Relaxed structures: PtS2

In PtS2, every S atom was replaced by Se or Te. Each began in the structure of PtS2, and the atoms and the lattice relaxed within its symmetry.

PtS2 (P-3m1), relaxed in vdW-DF-cx (SIESTA):
{"group": "P-3m1", "cell": {"a": 3.583, "c": 4.673}, "sites": [["Pt", "1a", 0, 0, 0], ["S", "2d", "1/3", "2/3", 0.2636]]}

PtSe2 (P-3m1), relaxed in vdW-DF-cx (SIESTA):
{"group": "P-3m1", "cell": {"a": 3.76, "c": 5.096}, "sites": [["Pt", "1a", 0, 0, 0], ["Se", "2d", "1/3", "2/3", 0.2613]]}

PtSe2 (P-3m1), held on the lattice of PtS2, relaxed in PBE+D3(BJ) (VASP):
{"group": "P-3m1", "cell": {"a": 3.579, "c": 4.672}, "sites": [["Pt", "1a", 0, 0, 0], ["Se", "2d", "1/3", "2/3", 0.2881]]}

PtSe2 (P-3m1), held on the lattice of PtS2, relaxed in LDA (Quantum ESPRESSO):
{"group": "P-3m1", "cell": {"a": 3.56, "c": 4.518}, "sites": [["Pt", "1a", 0, 0, 0], ["Se", "2d", "1/3", "2/3", 0.2902]]}

PtSe2 (P-3m1), held on the lattice of PtS2, relaxed in vdW-DF-cx (SIESTA):
{"group": "P-3m1", "cell": {"a": 3.583, "c": 4.678}, "sites": [["Pt", "1a", 0, 0, 0], ["Se", "2d", "1/3", "2/3", 0.289]]}
